Relaxed structures: SnPb3CGe3

In SnPb3CGe3, every Pb atom was replaced by Zr, Hf or Ta. Each began in the structure of SnPb3CGe3, and the atoms and the lattice relaxed within its symmetry.

SnPb3CGe3 (P3m1), relaxed in MS-B86bl (VASP):
{"group": "P3m1", "cell": {"a": 4.262, "c": 14.214}, "sites": [["C", "1a", 0, 0, 0.4951], ["Ge", "1a", 0, 0, 0.0044], ["Ge", "1b", "1/3", "2/3", 0.269], ["Ge", "1b", "1/3", "2/3", 0.7367], ["Pb", "1a", 0, 0, 0.1963], ["Pb", "1a", 0, 0, 0.6601], ["Pb", "1b", "1/3", "2/3", 0.9291], ["Sn", "1b", "1/3", "2/3", 0.4592]]}

SnPb3CGe3 (P3m1), relaxed in HISS+SOC (our DFT code):
{"group": "P3m1", "cell": {"a": 4.187, "c": 13.96}, "sites": [["C", "1a", 0, 0, 0.4972], ["Ge", "1a", 0, 0, 0.0027], ["Ge", "1b", "1/3", "2/3", 0.2687], ["Ge", "1b", "1/3", "2/3", 0.7365], ["Pb", "1a", 0, 0, 0.1955], ["Pb", "1a", 0, 0, 0.6615], ["Pb", "1b", "1/3", "2/3", 0.9287], ["Sn", "1b", "1/3", "2/3", 0.4593]]}

SnZr3CGe3 (P3m1), unstable to distortion according to a learned potential, relaxed in PBEsol (our DFT code):
{"group": "P3m1", "cell": {"a": 3.248, "c": 17.755}, "sites": [["C", "1a", 0, 0, 0.5044], ["Ge", "1a", 0, 0, 0.0301], ["Ge", "1b", "1/3", "2/3", 0.302], ["Ge", "1b", "1/3", "2/3", 0.753], ["Sn", "1b", "1/3", "2/3", 0.4526], ["Zr", "1a", 0, 0, 0.1814], ["Zr", "1a", 0, 0, 0.6231], ["Zr", "1b", "1/3", "2/3", 0.9034]]}

SnZr3CGe3 (P3m1), unstable to distortion according to a learned potential, relaxed in MS-B86bl (VASP):
{"group": "P3m1", "cell": {"a": 3.283, "c": 17.874}, "sites": [["C", "1a", 0, 0, 0.5042], ["Ge", "1a", 0, 0, 0.0297], ["Ge", "1b", "1/3", "2/3", 0.3017], ["Ge", "1b", "1/3", "2/3", 0.7539], ["Sn", "1b", "1/3", "2/3", 0.4526], ["Zr", "1a", 0, 0, 0.1811], ["Zr", "1a", 0, 0, 0.6231], ["Zr", "1b", "1/3", "2/3", 0.9036]]}

SnZr3CGe3 (P3m1), unstable to distortion according to a learned potential, relaxed in HSE06 (our DFT code):
{"group": "P3m1", "cell": {"a": 3.278, "c": 17.807}, "sites": [["C", "1a", 0, 0, 0.5029], ["Ge", "1a", 0, 0, 0.03], ["Ge", "1b", "1/3", "2/3", 0.3038], ["Ge", "1b", "1/3", "2/3", 0.7525], ["Sn", "1b", "1/3", "2/3", 0.4541], ["Zr", "1a", 0, 0, 0.1815], ["Zr", "1a", 0, 0, 0.6222], ["Zr", "1b", "1/3", "2/3", 0.9029]]}

SnZr3CGe3 (P3m1), unstable to distortion according to a learned potential, relaxed in HISS+SOC (our DFT code):
{"group": "P3m1", "cell": {"a": 3.281, "c": 17.711}, "sites": [["C", "1a", 0, 0, 0.5016], ["Ge", "1a", 0, 0, 0.0302], ["Ge", "1b", "1/3", "2/3", 0.3046], ["Ge", "1b", "1/3", "2/3", 0.7521], ["Sn", "1b", "1/3", "2/3", 0.4546], ["Zr", "1a", 0, 0, 0.1821], ["Zr", "1a", 0, 0, 0.6218], ["Zr", "1b", "1/3", "2/3", 0.9029]]}

SnHf3CGe3 (P3m1), unstable to distortion according to a learned potential, relaxed in PBEsol (our DFT code) (doubtful: it relaxed to a cell whose proportions differ from the given one's by over 8%):
{"group": "P3m1", "cell": {"a": 3.896, "c": 14.37}, "sites": [["C", "1a", 0, 0, 0.5033], ["Ge", "1a", 0, 0, 0.0079], ["Ge", "1b", "1/3", "2/3", 0.2778], ["Ge", "1b", "1/3", "2/3", 0.7392], ["Hf", "1a", 0, 0, 0.1892], ["Hf", "1a", 0, 0, 0.6506], ["Hf", "1b", "1/3", "2/3", 0.9193], ["Sn", "1b", "1/3", "2/3", 0.4627]]}

SnHf3CGe3 (P3m1), unstable to distortion according to a learned potential, relaxed in MS-B86bl (VASP):
{"group": "P3m1", "cell": {"a": 4.047, "c": 13.925}, "sites": [["C", "1a", 0, 0, 0.5042], ["Ge", "1a", 0, 0, 0.0025], ["Ge", "1b", "1/3", "2/3", 0.2709], ["Ge", "1b", "1/3", "2/3", 0.738], ["Hf", "1a", 0, 0, 0.1902], ["Hf", "1a", 0, 0, 0.6559], ["Hf", "1b", "1/3", "2/3", 0.9239], ["Sn", "1b", "1/3", "2/3", 0.4644]]}

SnHf3CGe3 (P3m1), unstable to distortion according to a learned potential, relaxed in HSE06 (our DFT code):
{"group": "P3m1", "cell": {"a": 4.054, "c": 13.97}, "sites": [["C", "1a", 0, 0, 0.5032], ["Ge", "1a", 0, 0, 0.0038], ["Ge", "1b", "1/3", "2/3", 0.2739], ["Ge", "1b", "1/3", "2/3", 0.736], ["Hf", "1a", 0, 0, 0.1922], ["Hf", "1a", 0, 0, 0.6544], ["Hf", "1b", "1/3", "2/3", 0.9231], ["Sn", "1b", "1/3", "2/3", 0.4633]]}

SnHf3CGe3 (P3m1), unstable to distortion according to a learned potential, relaxed in HISS+SOC (our DFT code):
{"group": "P3m1", "cell": {"a": 4.055, "c": 13.859}, "sites": [["C", "1a", 0, 0, 0.5028], ["Ge", "1a", 0, 0, 0.0035], ["Ge", "1b", "1/3", "2/3", 0.2739], ["Ge", "1b", "1/3", "2/3", 0.7354], ["Hf", "1a", 0, 0, 0.193], ["Hf", "1a", 0, 0, 0.6549], ["Hf", "1b", "1/3", "2/3", 0.9237], ["Sn", "1b", "1/3", "2/3", 0.4629]]}

SnHf3CGe3 (P3m1), held on the lattice of SnPb3CGe3, relaxed in r2SCAN (our DFT code):
{"group": "P3m1", "cell": {"a": 4.239, "c": 14.162}, "sites": [["C", "1a", 0, 0, 0.5089], ["Ge", "1a", 0, 0, 0.9999], ["Ge", "1b", "1/3", "2/3", 0.266], ["Ge", "1b", "1/3", "2/3", 0.7356], ["Hf", "1a", 0, 0, 0.1912], ["Hf", "1a", 0, 0, 0.6596], ["Hf", "1b", "1/3", "2/3", 0.9255], ["Sn", "1b", "1/3", "2/3", 0.4633]]}

SnHf3CGe3 (P3m1), held on the lattice of SnPb3CGe3, relaxed in PBEsol (our DFT code):
{"group": "P3m1", "cell": {"a": 4.207, "c": 14.181}, "sites": [["C", "1a", 0, 0, 0.5084], ["Ge", "1a", 0, 0, 0.9999], ["Ge", "1b", "1/3", "2/3", 0.2673], ["Ge", "1b", "1/3", "2/3", 0.7355], ["Hf", "1a", 0, 0, 0.1904], ["Hf", "1a", 0, 0, 0.6578], ["Hf", "1b", "1/3", "2/3", 0.9242], ["Sn", "1b", "1/3", "2/3", 0.4666]]}

SnHf3CGe3 (P3m1), held on the lattice of SnPb3CGe3, relaxed in MS-B86bl (VASP):
{"group": "P3m1", "cell": {"a": 4.262, "c": 14.215}, "sites": [["C", "1a", 0, 0, 0.5085], ["Ge", "1a", 0, 0, 0.9992], ["Ge", "1b", "1/3", "2/3", 0.2667], ["Ge", "1b", "1/3", "2/3", 0.7356], ["Hf", "1a", 0, 0, 0.1911], ["Hf", "1a", 0, 0, 0.6582], ["Hf", "1b", "1/3", "2/3", 0.9251], ["Sn", "1b", "1/3", "2/3", 0.4657]]}

SnHf3CGe3 (P3m1), held on the lattice of SnPb3CGe3, relaxed in HSE06 (our DFT code):
{"group": "P3m1", "cell": {"a": 4.232, "c": 14.104}, "sites": [["C", "1a", 0, 0, 0.5071], ["Ge", "1a", 0, 0, 0.0004], ["Ge", "1b", "1/3", "2/3", 0.2683], ["Ge", "1b", "1/3", "2/3", 0.7348], ["Hf", "1a", 0, 0, 0.1922], ["Hf", "1a", 0, 0, 0.6581], ["Hf", "1b", "1/3", "2/3", 0.9252], ["Sn", "1b", "1/3", "2/3", 0.4638]]}

SnHf3CGe3 (P3m1), held on the lattice of SnPb3CGe3, relaxed in HISS+SOC (our DFT code):
{"group": "P3m1", "cell": {"a": 4.188, "c": 13.954}, "sites": [["C", "1a", 0, 0, 0.5053], ["Ge", "1a", 0, 0, 0.0013], ["Ge", "1b", "1/3", "2/3", 0.27], ["Ge", "1b", "1/3", "2/3", 0.7345], ["Hf", "1a", 0, 0, 0.1934], ["Hf", "1a", 0, 0, 0.6573], ["Hf", "1b", "1/3", "2/3", 0.9253], ["Sn", "1b", "1/3", "2/3", 0.4629]]}
